Relaxed structures: In3AlO6

In In3AlO6, one Al atom in 4 was replaced by Si, Zn or Zr. All runs used one cell of 40 atoms, in which the atoms and the lattice relaxed.

Si substituting for Al in In3AlO6 (R3), 1 in 4, relaxed in PBE (VASP):
{"group": "R3", "cell": {"a": 10.799, "c": 14.262}, "sites": [["Al", "9b", 0.1669, 0.3344, 0.4842], ["In", "3a", 0, 0, 0.37], ["In", "3a", 0, 0, 0.6427], ["In", "3a", 0, 0, 0.858], ["In", "9b", 0.1667, 0.832, 0.1912], ["In", "9b", 0.1669, 0.3347, 0.6983], ["In", "9b", 0.1671, 0.3367, 0.9735], ["O", "9b", 0.0001, 0.8102, 0.4172], ["O", "9b", 0.0002, 0.3112, 0.4165], ["O", "9b", 0.0145, 0.8624, 0.0904], ["O", "9b", 0.0302, 0.1903, 0.5752], ["O", "9b", 0.0304, 0.6897, 0.5773], ["O", "9b", 0.1357, 0.0028, 0.2405], ["O", "9b", 0.1593, 0.4703, 0.5761], ["O", "9b", 0.1683, 0.1478, 0.7515], ["Si", "3a", 0, 0, 0.1541]]}

Zn substituting for Al in In3AlO6 (R3), 1 in 4, spin-polarized, relaxed in PBE (VASP):
{"group": "R3", "cell": {"a": 10.834, "c": 14.357}, "sites": [["Al", "9b", 0.1669, 0.3338, 0.4842], ["In", "3a", 0, 0, 0.3629], ["In", "3a", 0, 0, 0.6421], ["In", "3a", 0, 0, 0.8571], ["In", "9b", 0.0016, 0.5021, 0.6422], ["In", "9b", 0.0036, 0.5011, 0.3631], ["In", "9b", 0.167, 0.8319, 0.1906], ["O", "9b", 0.0013, 0.3156, 0.4201], ["O", "9b", 0.0029, 0.8161, 0.4189], ["O", "9b", 0.0213, 0.8421, 0.0822], ["O", "9b", 0.0295, 0.1898, 0.5765], ["O", "9b", 0.0297, 0.691, 0.5752], ["O", "9b", 0.1474, 0.0021, 0.2496], ["O", "9b", 0.1618, 0.4711, 0.5768], ["O", "9b", 0.1674, 0.1453, 0.751], ["Zn", "3a", 0, 0, 0.1464]]}

Zr substituting for Al in In3AlO6 (R3), 1 in 4, relaxed in PBE (VASP):
{"group": "R3", "cell": {"a": 10.91, "c": 14.454}, "sites": [["Al", "9b", 0.1675, 0.3355, 0.4837], ["In", "3a", 0, 0, 0.3711], ["In", "3a", 0, 0, 0.644], ["In", "3a", 0, 0, 0.8575], ["In", "9b", 0.007, 0.5023, 0.3613], ["In", "9b", 0.1672, 0.3347, 0.9748], ["In", "9b", 0.1712, 0.8275, 0.1919], ["O", "9b", 0.0024, 0.8144, 0.4186], ["O", "9b", 0.0034, 0.1474, 0.2489], ["O", "9b", 0.0189, 0.352, 0.087], ["O", "9b", 0.0192, 0.8429, 0.0815], ["O", "9b", 0.0294, 0.6888, 0.5751], ["O", "9b", 0.0333, 0.1892, 0.5756], ["O", "9b", 0.1612, 0.4708, 0.5775], ["O", "9b", 0.1679, 0.1447, 0.7511], ["Zr", "3a", 0, 0, 0.147]]}
